Monoclinic CdHg4S2Se3 from first principles

This crystal was modelled from Cd5S2Se3 (Cm; itself made from CdSe by substitution) by replacing 80% of the Cd by Hg in an ordered pattern.

The geometry is from r2SCAN (VASP, 450 eV cutoff) under symmetry constraints. Single-point runs followed with the hybrid HSE06 (VASP). Values from PBEsol (VASP) and the machine-learned potential PET-MAD-S 1.6 follow a separate relaxation.

Computing times, on virtual CPUs of a shared Intel Xeon server
Method | k-points | One run
r2SCAN (VASP) | 6×6×6 | not given
r2SCAN (GPAW) | 6×6×6 | 17 min on 8 CPUs
PBEsol (VASP) | 6×6×6 | not given
CAM-B3LYP (VASP) | 3×3×3 | not given
HSE06 (VASP) | 3×3×3 | not given
PET-MAD-S 1.6 | n/a | under 1 s on 1 CPU
One run is the wall time to compute the 10-atom cell from scratch, at fixed geometry with those k-points, plus any analysis of its bands, orbitals and charges, which differs between methods.

Spin-orbit coupling is left out of the properties listed below, though the crystal holds Hg. The formation energy's elemental references include the S8 molecule.

The crystal is monoclinic (Cm). Its primitive cell in extended XYZ format, in Å:
10
Lattice="0 -4.3012 0 -7.1276 2.1506 0.0057 -1.9366 2.1506 -9.1532" pbc="T T T"
S -5.234 0 -5.999
S -8.391 2.151 -7.753
Se -5.809 -2.151 -2.283
Se -2.561 0 -0.356
Se -1.966 -2.151 -4.189
Hg -8.982 0 -9.066
Hg -6.455 0 -3.722
Hg -3.165 -2.151 -1.813
Hg -2.696 0 -5.605
Cd -5.891 2.151 -7.235

Cd has 3 S at 2.55 to 2.57 and 1 Se at 2.67 Å.

Property | r2SCAN | HSE06 | PBEsol | PET-MAD-S 1.6
Band gap (eV) | 0.00 | 0.30 | 0.00 | n/a
Formation energy (eV/atom) | −0.331 | n/a | −0.268 | −0.355
Volume per atom (Å³) | 28.07 | n/a | 27.41 | 28.10
Bulk modulus (GPa) | n/a | n/a | n/a | 50

It has no band gap in r2SCAN. In GPAW, r2SCAN gives a formation energy of −0.374 eV/atom.

At 0 K, PET-MAD-S 1.6 finds no imaginary vibration in a supercell of 80 atoms. Its r2SCAN energy of mixing from Cd5S2Se3 and Hg5S2Se3 in the Cm structure is −3 meV/atom.